Relaxed structures: LaYAl2O6

In LaYAl2O6, one Al atom in 8 was replaced by Cd or Pb. All runs used one cell of 40 atoms, in which the atoms and the lattice relaxed.

LaYAl2O6 (R32), relaxed in r2SCAN+rVV10:
{"group": "R32", "cell": {"a": 5.307, "c": 12.872}, "sites": [["Al", "6c", 0, 0, 0.2502], ["La", "3a", 0, 0, 0], ["O", "9d", 0, 0.4542, 0], ["O", "9e", 0, 0.5679, 0.5], ["Y", "3b", 0, 0, 0.5]]}

Cd substituting for Al in LaYAl2O6 (R32), 1 in 8, spin-polarized, relaxed in r2SCAN:
{"group": "R3", "cell": {"a": 10.762, "c": 13.155}, "sites": [["Al", "3a", 0, 0, 0.251], ["Al", "9b", 0.1666, 0.3336, 0.0826], ["Al", "9b", 0.167, 0.8326, 0.5837], ["Cd", "3a", 0, 0, 0.7566], ["La", "3a", 0, 0, 0.9974], ["La", "9b", 0.0087, 0.5008, 0.0027], ["O", "9b", 0.0108, 0.7189, 0.4873], ["O", "9b", 0.0119, 0.7814, 0.989], ["O", "9b", 0.0434, 0.8721, 0.6517], ["O", "9b", 0.0689, 0.3845, 0.6851], ["O", "9b", 0.0696, 0.1667, 0.1667], ["O", "9b", 0.1247, 0.4477, 0.1725], ["O", "9b", 0.1718, 0.0963, 0.3273], ["O", "9b", 0.1809, 0.0297, 0.8435], ["Y", "3a", 0, 0, 0.5187], ["Y", "9b", 0.1727, 0.8185, 0.8334]]}

Cd substituting for Al in LaYAl2O6 (R32), 1 in 8, spin-polarized, relaxed in LDA:
{"group": "R3", "cell": {"a": 10.635, "c": 12.965}, "sites": [["Al", "3a", 0, 0, 0.2511], ["Al", "9b", 0.1664, 0.3335, 0.0826], ["Al", "9b", 0.1671, 0.8328, 0.5836], ["Cd", "3a", 0, 0, 0.757], ["La", "3a", 0, 0, 0.9972], ["La", "9b", 0.0089, 0.5005, 0.0029], ["O", "9b", 0.0108, 0.7192, 0.4872], ["O", "9b", 0.0124, 0.7815, 0.9884], ["O", "9b", 0.0423, 0.872, 0.6518], ["O", "9b", 0.0695, 0.3843, 0.6856], ["O", "9b", 0.0698, 0.1666, 0.1666], ["O", "9b", 0.1246, 0.4478, 0.1728], ["O", "9b", 0.172, 0.0961, 0.3272], ["O", "9b", 0.1805, 0.0286, 0.8432], ["Y", "3a", 0, 0, 0.5186], ["Y", "9b", 0.1724, 0.8176, 0.8335]]}

Cd substituting for Al in LaYAl2O6 (R32), 1 in 8, spin-polarized, relaxed in r2SCAN+rVV10:
{"group": "R3", "cell": {"a": 10.737, "c": 13.106}, "sites": [["Al", "3a", 0, 0, 0.2512], ["Al", "9b", 0.1666, 0.3336, 0.0826], ["Al", "9b", 0.1671, 0.8326, 0.5836], ["Cd", "3a", 0, 0, 0.7565], ["La", "3a", 0, 0, 0.9974], ["La", "9b", 0.0083, 0.5006, 0.0026], ["O", "9b", 0.0105, 0.7193, 0.4875], ["O", "9b", 0.012, 0.7812, 0.9889], ["O", "9b", 0.044, 0.8725, 0.6521], ["O", "9b", 0.0692, 0.3851, 0.6849], ["O", "9b", 0.0697, 0.1666, 0.1667], ["O", "9b", 0.1242, 0.4473, 0.1726], ["O", "9b", 0.1714, 0.0961, 0.3277], ["O", "9b", 0.181, 0.0301, 0.8431], ["Y", "3a", 0, 0, 0.5175], ["Y", "9b", 0.1725, 0.8185, 0.8334]]}

Pb substituting for Al in LaYAl2O6 (R32), 1 in 8, spin-polarized, relaxed in r2SCAN:
{"group": "R3", "cell": {"a": 10.824, "c": 13.222}, "sites": [["Al", "3a", 0, 0, 0.2522], ["Al", "9b", 0.0004, 0.5011, 0.2511], ["Al", "9b", 0.1663, 0.8324, 0.0827], ["La", "3a", 0, 0, 0.0041], ["La", "9b", 0.0097, 0.4985, 0.0038], ["O", "9b", 0.0122, 0.7179, 0.4845], ["O", "9b", 0.0137, 0.7847, 0.9858], ["O", "9b", 0.0424, 0.8716, 0.651], ["O", "9b", 0.0711, 0.3855, 0.6874], ["O", "9b", 0.0726, 0.1656, 0.1664], ["O", "9b", 0.1306, 0.4491, 0.1735], ["O", "9b", 0.1691, 0.4718, 0.5065], ["O", "9b", 0.172, 0.0952, 0.3264], ["Pb", "3a", 0, 0, 0.7635], ["Y", "3a", 0, 0, 0.5179], ["Y", "9b", 0.1737, 0.8149, 0.835]]}

Pb substituting for Al in LaYAl2O6 (R32), 1 in 8, spin-polarized, relaxed in LDA:
{"group": "R3", "cell": {"a": 10.703, "c": 13.026}, "sites": [["Al", "3a", 0, 0, 0.2526], ["Al", "9b", 0.001, 0.5013, 0.251], ["Al", "9b", 0.1663, 0.8324, 0.0826], ["La", "3a", 0, 0, 0.0049], ["La", "9b", 0.0096, 0.4978, 0.0037], ["O", "9b", 0.0123, 0.718, 0.4844], ["O", "9b", 0.0141, 0.7852, 0.985], ["O", "9b", 0.041, 0.8714, 0.6515], ["O", "9b", 0.072, 0.3859, 0.6876], ["O", "9b", 0.0726, 0.1654, 0.1663], ["O", "9b", 0.1312, 0.4494, 0.1743], ["O", "9b", 0.1663, 0.4695, 0.5048], ["O", "9b", 0.1723, 0.0953, 0.3265], ["Pb", "3a", 0, 0, 0.7657], ["Y", "3a", 0, 0, 0.5187], ["Y", "9b", 0.1734, 0.814, 0.835]]}

Pb substituting for Al in LaYAl2O6 (R32), 1 in 8, spin-polarized, relaxed in r2SCAN+rVV10:
{"group": "R3", "cell": {"a": 10.8, "c": 13.167}, "sites": [["Al", "3a", 0, 0, 0.2523], ["Al", "9b", 0.0008, 0.501, 0.251], ["Al", "9b", 0.1664, 0.8324, 0.0827], ["La", "3a", 0, 0, 0.0039], ["La", "9b", 0.0094, 0.4985, 0.0035], ["O", "9b", 0.012, 0.7183, 0.485], ["O", "9b", 0.0133, 0.7842, 0.986], ["O", "9b", 0.0429, 0.8722, 0.6518], ["O", "9b", 0.071, 0.3859, 0.6871], ["O", "9b", 0.0724, 0.1656, 0.1664], ["O", "9b", 0.1306, 0.4491, 0.1737], ["O", "9b", 0.1686, 0.4711, 0.5059], ["O", "9b", 0.1717, 0.0953, 0.3268], ["Pb", "3a", 0, 0, 0.764], ["Y", "3a", 0, 0, 0.5171], ["Y", "9b", 0.1736, 0.8148, 0.8344]]}
